Ti5NiPd2Si8 (Pm)

This crystal was modelled from Ti5Pd3Si8 (Pm; itself made from TiSi by substitution) by replacing 33.3% of the Pd by Ni in an ordered pattern.

Method
PBEsol: plane-wave DFT (VASP), gave the structure
MACE-MPA-0: machine-learned potential, relaxed for itself

Computing times, on virtual CPUs of a shared server
Method | k-points | One run
PBEsol (VASP) | 5×8×3 | not given
r2SCAN (Quantum ESPRESSO) | 5×8×3 | 10 min on 16 CPUs
MACE-MPA-0 | n/a | under 1 s on 1 CPU
One run is the wall time to compute the 16-atom cell from scratch, at fixed geometry with those k-points, plus any analysis of its bands, orbitals and charges, which differs between methods.

The properties listed below are for a state with no moment on Ni.

Structure
The crystal is monoclinic (Pm). Its primitive cell in extended XYZ format, in Å:
16
Lattice="6.2731 0 0.2798 0 -3.7153 0 -0.4216 0 -9.7132" pbc="T T T"
Si 3.16 0 -5.469
Si 2.441 -1.858 -8.927
Si -0.351 -1.858 -8.129
Si 0.029 0 -6.64
Si 3.44 0 -0.652
Si 2.541 -1.858 -4.03
Si 5.646 -1.858 -2.74
Si 0.14 0 -1.509
Ti 4.005 0 -7.813
Ti 1.813 -1.858 -6.505
Ti 4.944 -1.858 -5.315
Ti 1.826 -1.858 -1.646
Ti 0.697 0 -4.185
Ni 1.025 0 -8.848
Pd 3.989 0 -3.074
Pd 5.194 -1.858 -0.265

Ti has 7 Si at 2.49 to 2.81 Å.

Properties
Property | PBEsol | MACE-MPA-0
Formation energy (eV/atom) | −0.629 | −0.531
Volume per atom (Å³) | 14.12 | 14.48
Bulk modulus (GPa) | n/a | 123

It has no band gap in PBEsol.

Stability
At 0 K, MACE-MPA-0 finds no imaginary vibration in a supercell of 64 atoms. Its PBEsol energy of mixing from Ti5Pd3Si8 and Ti5Ni3Si8 in the Pm structure is +10 meV/atom.